Relaxed structures: TiSnS3Se

One point defect at a time was put into TiSnS3Se: Sn-on-Se antisite; Sn vacancy. The perfect cell has 24 atoms. Its lattice was held, and the atoms relaxed.

TiSnS3Se (Ima2), relaxed in PBE (Quantum ESPRESSO):
{"group": "Ima2", "cell": {"a": 7.06, "b": 10.645, "c": 7.448}, "sites": [["S", "4b", 0.25, 0.0113, 0.5083], ["S", "8c", 0.0022, 0.7307, 0.259], ["Se", "4b", 0.25, 0.5231, 0.4877], ["Sn", "4b", 0.25, 0.227, 0.0149], ["Ti", "4a", 0, 0, 0.7211]]}

A neutral Sn-on-Se antisite in TiSnS3Se (Ima2), 24-atom cell, relaxed in PBE (Quantum ESPRESSO):
24
Lattice="7.0604 0 0 0 0 -7.4481 0 10.6448 0" pbc="T T T"
Sn 5.295 2.929 -7.353
S 5.295 5.377 -7.434
Se 1.765 0.303 -7.25
S 3.754 8.493 -5.782
S 6.836 8.493 -5.782
S 3.538 2.434 -5.557
S 7.053 2.434 -5.557
Ti 0.196 0.041 -5.243
Ti 3.335 0.041 -5.243
Sn 1.765 7.763 -4.022
S 5.295 0.135 -3.764
Sn 5.295 2.817 -3.647
Se 5.295 5.44 -3.599
S 1.765 10.534 -3.563
Se 1.765 4.979 -3.529
S 3.591 7.717 -1.949
S 7 7.717 -1.949
S 0.022 2.81 -1.708
S 3.509 2.81 -1.708
Ti 0.062 5.276 -1.68
Ti 3.468 5.276 -1.68
Sn 5.295 9.52 -1.262
Sn 1.765 8.229 -0.082
S 1.765 5.525 -0.035

A neutral Sn vacancy in TiSnS3Se (Ima2), 24-atom cell, relaxed in PBE (Quantum ESPRESSO):
23
Lattice="7.0604 0 0 0 0 -7.4481 0 10.6448 0" pbc="T T T"
S 1.765 5.265 -7.41
Sn 5.295 2.605 -7.268
S 3.542 8.274 -5.778
S 7.048 8.274 -5.778
S 0.1 2.531 -5.608
S 3.43 2.531 -5.608
Ti 3.577 0.17 -5.436
Ti 7.014 0.17 -5.436
Sn 1.765 7.939 -3.933
S 5.295 10.616 -3.912
S 1.765 10.594 -3.85
Se 1.765 5.267 -3.577
Se 5.295 3.445 -3.338
S 3.569 7.779 -1.972
S 7.022 7.779 -1.972
S 3.568 3.021 -1.913
S 7.023 3.021 -1.913
Ti 0.119 5.423 -1.546
Ti 3.411 5.423 -1.546
Sn 1.765 8.407 -0.167
S 5.295 5.359 -0.101
Se 1.765 0.349 -0.027
Se 5.295 10.6 -0.014
